Crystal record: Ba2Zn2Sn (C2/c)

This crystal was built from Ba2Au2Sn (C2/c) by replacing Au by Zn.

We optimised the atoms and lattice with plane-wave r2SCAN in our DFT code, keeping the symmetry. We then ran the hybrid HSE06 (our DFT code) on the result. For comparison we relaxed it with PBEsol (our DFT code) and the machine-learned potential SevenNet-0.

Computing times, on virtual CPUs of a shared Intel Xeon server
Method | k-points | One run
r2SCAN (our DFT code) | 6×6×4 | 2.4 min on 2 CPUs
r2SCAN (VASP) | 6×6×4 | not given
PBEsol (our DFT code) | 6×6×4 | 3.3 min on 1 CPU
r2SCAN+rVV10 (our DFT code) | 6×6×4 | 2.8 min on 1 CPU
HSE06 (our DFT code) | 6×6×4 | 2.5 min on 8 CPUs
HISS (our DFT code) | 6×6×4 | 3 min on 8 CPUs
SevenNet-0 | n/a | under 1 s on 1 CPU
One run is the wall time to compute the 10-atom cell from scratch, at fixed geometry with those k-points, plus any analysis of its bands, orbitals and charges, which differs between methods.

HSE06 tends to make a metal's bands too wide and its moments too large, so a GGA is often nearer to measurement. The density of states is a broadened average over interpolated bands, and can be 20% or more from the value at the Fermi level itself.

data_Ba2Zn2Sn
_symmetry_space_group_name_H-M 'C2/c'
_symmetry_Int_Tables_number 15
_cell_length_a 10.827
_cell_length_b 6.519
_cell_length_c 8.949
_cell_angle_alpha 90
_cell_angle_beta 103.9
_cell_angle_gamma 90
loop_
_atom_site_label
_atom_site_fract_x
_atom_site_fract_y
_atom_site_fract_z
Sn1 0 0.3774 0.25
Ba1 0.1446 0.1394 0.6471
Zn1 0.3521 0.1406 0.0028

Formation energy (eV/atom): r2SCAN gives −0.399, PBEsol gives −0.368, SevenNet-0 gives −0.447
Volume per atom (Å³): r2SCAN gives 30.66, PBEsol gives 29.05, SevenNet-0 gives 31.71
Bulk modulus (GPa): PBEsol gives 33, SevenNet-0 gives 27
Density of states at E_F (states/eV per atom): r2SCAN gives 0.60, HSE06 gives 0.51, PBEsol gives 0.69
Shear modulus (GPa): PBEsol gives 14, SevenNet-0 gives 8
Debye temperature from elasticity (K): PBEsol gives 165, SevenNet-0 gives 124
Highest phonon at Γ (cm⁻¹): PBEsol gives 135, SevenNet-0 gives 102

It has no band gap in r2SCAN. It has none in HSE06 or HISS either.

At 0 K, PBEsol finds no imaginary vibration at the zone centre.